Relaxed structures: KFeSe2

One point defect at a time was put into KFeSe2: K vacancy; Fe vacancy. The perfect cell has 32 atoms. Its lattice was held, and the atoms relaxed.

KFeSe2 (C2/c), spin-polarized, relaxed in r2SCAN:
{"group": "C2/c", "cell": {"a": 7.362, "b": 11.777, "c": 5.666, "beta": 113.67}, "sites": [["Fe", "4e", 0, 0.0035, 0.25], ["K", "4e", 0, 0.3617, 0.75], ["Se", "8f", 0.1996, 0.1126, 0.6097]]}

A neutral K vacancy in KFeSe2 (C2/c), 32-atom cell, spin-polarized, relaxed in r2SCAN:
{"group": "C2", "cell": {"a": 15.798, "b": 11.777, "c": 10.753, "beta": 115.9}, "sites": [["Fe", "2a", 0, 0.8117, 0], ["Fe", "2b", 0, 0.3174, 0.5], ["Fe", "4c", 0.1233, 0.3153, 0.3704], ["Fe", "4c", 0.1281, 0.8062, 0.8816], ["Fe", "4c", 0.2466, 0.3144, 0.2424], ["K", "2a", 0, 0.4533, 0], ["K", "4c", 0.118, 0.6849, 0.3824], ["K", "4c", 0.1226, 0.1647, 0.8624], ["K", "4c", 0.2443, 0.9512, 0.2521], ["Se", "4c", 0.0076, 0.9193, 0.1877], ["Se", "4c", 0.0133, 0.4265, 0.6911], ["Se", "4c", 0.1095, 0.204, 0.1801], ["Se", "4c", 0.1225, 0.6938, 0.6979], ["Se", "4c", 0.1366, 0.2072, 0.56], ["Se", "4c", 0.1368, 0.6986, 0.0722], ["Se", "4c", 0.2362, 0.4204, 0.0508], ["Se", "4c", 0.2412, 0.9271, 0.5702]]}

A neutral K vacancy in KFeSe2 (C2/c), 32-atom cell, spin-polarized, relaxed in PBEsol:
{"group": "C2", "cell": {"a": 15.079, "b": 11.523, "c": 10.419, "beta": 115.08}, "sites": [["Fe", "2a", 0, 0.8109, 0], ["Fe", "2b", 0, 0.3155, 0.5], ["Fe", "4c", 0.1231, 0.3165, 0.3698], ["Fe", "4c", 0.1291, 0.8083, 0.8835], ["Fe", "4c", 0.2455, 0.3121, 0.2408], ["K", "2a", 0, 0.4537, 0], ["K", "4c", 0.1198, 0.6848, 0.383], ["K", "4c", 0.1239, 0.166, 0.8635], ["K", "4c", 0.2451, 0.9508, 0.2539], ["Se", "4c", 0.0087, 0.9219, 0.1876], ["Se", "4c", 0.0157, 0.4287, 0.6907], ["Se", "4c", 0.1064, 0.2013, 0.1794], ["Se", "4c", 0.1201, 0.6932, 0.699], ["Se", "4c", 0.1378, 0.2033, 0.5578], ["Se", "4c", 0.1394, 0.6971, 0.0735], ["Se", "4c", 0.233, 0.4228, 0.0501], ["Se", "4c", 0.2381, 0.928, 0.5715]]}

A neutral Fe vacancy in KFeSe2 (C2/c), 32-atom cell, spin-polarized, relaxed in r2SCAN:
{"group": "C2", "cell": {"a": 15.798, "b": 11.777, "c": 10.753, "beta": 115.9}, "sites": [["Fe", "2a", 0, 0.8185, 0], ["Fe", "4c", 0.1285, 0.8106, 0.8831], ["Fe", "4c", 0.1316, 0.3064, 0.3829], ["Fe", "4c", 0.2446, 0.3203, 0.2372], ["K", "2a", 0, 0.459, 0], ["K", "2b", 0, 0.9522, 0.5], ["K", "4c", 0.1171, 0.6745, 0.3785], ["K", "4c", 0.1219, 0.1762, 0.8529], ["K", "4c", 0.2499, 0.9492, 0.2621], ["Se", "4c", 0.0069, 0.927, 0.1886], ["Se", "4c", 0.0089, 0.4096, 0.3795], ["Se", "4c", 0.1058, 0.2141, 0.1755], ["Se", "4c", 0.1222, 0.6985, 0.6975], ["Se", "4c", 0.1347, 0.7022, 0.0707], ["Se", "4c", 0.152, 0.1818, 0.5544], ["Se", "4c", 0.235, 0.4257, 0.045], ["Se", "4c", 0.2395, 0.932, 0.57]]}
